Relaxed structures: Mg2YPd

In Mg2YPd, one Pd atom in 6 was replaced by Cu, Pt or Au. All runs used one cell of 24 atoms, in which the atoms and the lattice relaxed.

Mg2YPd (Cmcm), relaxed in BEEF-vdW (VASP):
{"group": "Cmcm", "cell": {"a": 4.202, "b": 10.273, "c": 8.307}, "sites": [["Mg", "8f", 0, 0.3533, 0.0536], ["Pd", "4c", 0, 0.2308, 0.75], ["Y", "4c", 0, 0.0605, 0.25]]}

Mg2YPd (Cmcm), relaxed in HSE06 (our DFT code):
{"group": "Cmcm", "cell": {"a": 4.179, "b": 10.194, "c": 8.299}, "sites": [["Mg", "8f", 0, 0.3504, 0.0538], ["Pd", "4c", 0, 0.2306, 0.75], ["Y", "4c", 0, 0.0599, 0.25]]}

Cu substituting for Pd in Mg2YPd (Cmcm), 1 in 6, relaxed in r2SCAN (our DFT code):
{"group": "Amm2", "cell": {"a": 8.228, "b": 12.595, "c": 10.149}, "sites": [["Cu", "2b", 0.5, 0, 0.568], ["Mg", "4c", 0.1967, 0, 0.6836], ["Mg", "4c", 0.305, 0, 0.9831], ["Mg", "8f", 0.1956, 0.1671, 0.1826], ["Mg", "8f", 0.3051, 0.1654, 0.4832], ["Pd", "2a", 0, 0, 0.1008], ["Pd", "4d", 0, 0.1656, 0.6029], ["Pd", "4e", 0.5, 0.1668, 0.0641], ["Y", "2a", 0, 0, 0.3917], ["Y", "2b", 0.5, 0, 0.2734], ["Y", "4d", 0, 0.167, 0.8923], ["Y", "4e", 0.5, 0.168, 0.7755]]}

Cu substituting for Pd in Mg2YPd (Cmcm), 1 in 6, relaxed in PBEsol (our DFT code):
{"group": "Amm2", "cell": {"a": 8.205, "b": 12.457, "c": 10.05}, "sites": [["Cu", "2b", 0.5, 0, 0.5683], ["Mg", "4c", 0.1968, 0, 0.6851], ["Mg", "4c", 0.3049, 0, 0.9818], ["Mg", "8f", 0.1958, 0.167, 0.1838], ["Mg", "8f", 0.3049, 0.1654, 0.482], ["Pd", "2a", 0, 0, 0.1004], ["Pd", "4d", 0, 0.1657, 0.6024], ["Pd", "4e", 0.5, 0.1669, 0.0645], ["Y", "2a", 0, 0, 0.393], ["Y", "2b", 0.5, 0, 0.2723], ["Y", "4d", 0, 0.1671, 0.8934], ["Y", "4e", 0.5, 0.1681, 0.7742]]}

Cu substituting for Pd in Mg2YPd (Cmcm), 1 in 6, relaxed in BEEF-vdW (VASP):
{"group": "Amm2", "cell": {"a": 8.28, "b": 12.644, "c": 10.243}, "sites": [["Cu", "2b", 0.5, 0, 0.5672], ["Mg", "4c", 0.1974, 0, 0.6866], ["Mg", "4c", 0.3043, 0, 0.9802], ["Mg", "8f", 0.1963, 0.167, 0.1858], ["Mg", "8f", 0.3045, 0.1656, 0.4801], ["Pd", "2a", 0, 0, 0.1013], ["Pd", "4d", 0, 0.1657, 0.603], ["Pd", "4e", 0.5, 0.1668, 0.0639], ["Y", "2a", 0, 0, 0.3926], ["Y", "2b", 0.5, 0, 0.273], ["Y", "4d", 0, 0.1669, 0.8931], ["Y", "4e", 0.5, 0.1678, 0.7744]]}

Cu substituting for Pd in Mg2YPd (Cmcm), 1 in 6, relaxed in HSE06 (our DFT code):
{"group": "Amm2", "cell": {"a": 8.26, "b": 12.62, "c": 10.166}, "sites": [["Cu", "2b", 0.5, 0, 0.5676], ["Mg", "4c", 0.1961, 0, 0.6842], ["Mg", "4c", 0.3051, 0, 0.9829], ["Mg", "8f", 0.1958, 0.167, 0.1826], ["Mg", "8f", 0.3039, 0.1658, 0.4829], ["Pd", "2a", 0, 0, 0.1006], ["Pd", "4d", 0, 0.1658, 0.6034], ["Pd", "4e", 0.5, 0.1673, 0.0638], ["Y", "2a", 0, 0, 0.3917], ["Y", "2b", 0.5, 0, 0.2723], ["Y", "4d", 0, 0.167, 0.8923], ["Y", "4e", 0.5, 0.1689, 0.7764]]}

Pt substituting for Pd in Mg2YPd (Cmcm), 1 in 6, relaxed in r2SCAN (our DFT code):
{"group": "Amm2", "cell": {"a": 8.256, "b": 12.547, "c": 10.164}, "sites": [["Mg", "4c", 0.1962, 0, 0.6825], ["Mg", "4c", 0.3037, 0, 0.9839], ["Mg", "8f", 0.1957, 0.1668, 0.1837], ["Mg", "8f", 0.3054, 0.1666, 0.4833], ["Pd", "2a", 0, 0, 0.1025], ["Pd", "4d", 0, 0.1665, 0.6016], ["Pd", "4e", 0.5, 0.1658, 0.0648], ["Pt", "2b", 0.5, 0, 0.5661], ["Y", "2a", 0, 0, 0.3925], ["Y", "2b", 0.5, 0, 0.276], ["Y", "4d", 0, 0.1668, 0.8929], ["Y", "4e", 0.5, 0.1646, 0.7716]]}

Pt substituting for Pd in Mg2YPd (Cmcm), 1 in 6, relaxed in PBEsol (our DFT code):
{"group": "Amm2", "cell": {"a": 8.234, "b": 12.424, "c": 10.066}, "sites": [["Mg", "4c", 0.196, 0, 0.6838], ["Mg", "4c", 0.3037, 0, 0.9826], ["Mg", "8f", 0.1957, 0.1668, 0.1849], ["Mg", "8f", 0.305, 0.1669, 0.4821], ["Pd", "2a", 0, 0, 0.1019], ["Pd", "4d", 0, 0.1666, 0.601], ["Pd", "4e", 0.5, 0.1658, 0.0657], ["Pt", "2b", 0.5, 0, 0.5662], ["Y", "2a", 0, 0, 0.3936], ["Y", "2b", 0.5, 0, 0.275], ["Y", "4d", 0, 0.1666, 0.894], ["Y", "4e", 0.5, 0.1646, 0.7706]]}

Pt substituting for Pd in Mg2YPd (Cmcm), 1 in 6, relaxed in BEEF-vdW (VASP):
{"group": "Amm2", "cell": {"a": 8.307, "b": 12.597, "c": 10.26}, "sites": [["Mg", "4c", 0.1967, 0, 0.6858], ["Mg", "4c", 0.303, 0, 0.9806], ["Mg", "8f", 0.1965, 0.1667, 0.1868], ["Mg", "8f", 0.3045, 0.1667, 0.4803], ["Pd", "2a", 0, 0, 0.1027], ["Pd", "4d", 0, 0.1666, 0.602], ["Pd", "4e", 0.5, 0.1659, 0.0645], ["Pt", "2b", 0.5, 0, 0.5657], ["Y", "2a", 0, 0, 0.3933], ["Y", "2b", 0.5, 0, 0.2756], ["Y", "4d", 0, 0.1666, 0.8936], ["Y", "4e", 0.5, 0.1645, 0.7708]]}

Pt substituting for Pd in Mg2YPd (Cmcm), 1 in 6, relaxed in HSE06 (our DFT code):
{"group": "Amm2", "cell": {"a": 8.295, "b": 12.539, "c": 10.18}, "sites": [["Mg", "4c", 0.1968, 0, 0.6825], ["Mg", "4c", 0.3031, 0, 0.9837], ["Mg", "8f", 0.1962, 0.1668, 0.184], ["Mg", "8f", 0.3051, 0.1666, 0.4832], ["Pd", "2a", 0, 0, 0.1029], ["Pd", "4d", 0, 0.1666, 0.602], ["Pd", "4e", 0.5, 0.1656, 0.0646], ["Pt", "2b", 0.5, 0, 0.5658], ["Y", "2a", 0, 0, 0.3927], ["Y", "2b", 0.5, 0, 0.2764], ["Y", "4d", 0, 0.1667, 0.893], ["Y", "4e", 0.5, 0.1642, 0.771]]}

Au substituting for Pd in Mg2YPd (Cmcm), 1 in 6, relaxed in r2SCAN (our DFT code):
{"group": "Amm2", "cell": {"a": 8.254, "b": 12.64, "c": 10.181}, "sites": [["Au", "2b", 0.5, 0, 0.5672], ["Mg", "4c", 0.1936, 0, 0.6845], ["Mg", "4c", 0.3045, 0, 0.9828], ["Mg", "8f", 0.195, 0.1666, 0.1828], ["Mg", "8f", 0.3026, 0.1679, 0.483], ["Pd", "2a", 0, 0, 0.1018], ["Pd", "4d", 0, 0.1661, 0.6024], ["Pd", "4e", 0.5, 0.1661, 0.0643], ["Y", "2a", 0, 0, 0.3919], ["Y", "2b", 0.5, 0, 0.2713], ["Y", "4d", 0, 0.1664, 0.8922], ["Y", "4e", 0.5, 0.17, 0.776]]}

Au substituting for Pd in Mg2YPd (Cmcm), 1 in 6, relaxed in PBEsol (our DFT code):
{"group": "Amm2", "cell": {"a": 8.231, "b": 12.508, "c": 10.081}, "sites": [["Au", "2b", 0.5, 0, 0.5673], ["Mg", "4c", 0.1934, 0, 0.686], ["Mg", "4c", 0.3044, 0, 0.9813], ["Mg", "8f", 0.1951, 0.1664, 0.184], ["Mg", "8f", 0.3021, 0.1681, 0.4819], ["Pd", "2a", 0, 0, 0.101], ["Pd", "4d", 0, 0.1663, 0.6022], ["Pd", "4e", 0.5, 0.1661, 0.0645], ["Y", "2a", 0, 0, 0.3933], ["Y", "2b", 0.5, 0, 0.2702], ["Y", "4d", 0, 0.1667, 0.8934], ["Y", "4e", 0.5, 0.1704, 0.7749]]}

Au substituting for Pd in Mg2YPd (Cmcm), 1 in 6, relaxed in BEEF-vdW (VASP):
{"group": "Amm2", "cell": {"a": 8.306, "b": 12.693, "c": 10.278}, "sites": [["Au", "2b", 0.5, 0, 0.5668], ["Mg", "4c", 0.1937, 0, 0.6878], ["Mg", "4c", 0.3041, 0, 0.9798], ["Mg", "8f", 0.1956, 0.1665, 0.1858], ["Mg", "8f", 0.3013, 0.1681, 0.4799], ["Pd", "2a", 0, 0, 0.1019], ["Pd", "4d", 0, 0.1662, 0.6027], ["Pd", "4e", 0.5, 0.1664, 0.0639], ["Y", "2a", 0, 0, 0.3927], ["Y", "2b", 0.5, 0, 0.2705], ["Y", "4d", 0, 0.1665, 0.893], ["Y", "4e", 0.5, 0.1704, 0.7755]]}

Au substituting for Pd in Mg2YPd (Cmcm), 1 in 6, relaxed in HSE06 (our DFT code):
{"group": "Amm2", "cell": {"a": 8.282, "b": 12.655, "c": 10.193}, "sites": [["Au", "2b", 0.5, 0, 0.567], ["Mg", "4c", 0.1937, 0, 0.6848], ["Mg", "4c", 0.3041, 0, 0.9827], ["Mg", "8f", 0.1954, 0.1666, 0.1828], ["Mg", "8f", 0.3021, 0.1681, 0.4829], ["Pd", "2a", 0, 0, 0.102], ["Pd", "4d", 0, 0.166, 0.6028], ["Pd", "4e", 0.5, 0.1658, 0.064], ["Y", "2a", 0, 0, 0.3918], ["Y", "2b", 0.5, 0, 0.2713], ["Y", "4d", 0, 0.1668, 0.8923], ["Y", "4e", 0.5, 0.17, 0.7759]]}
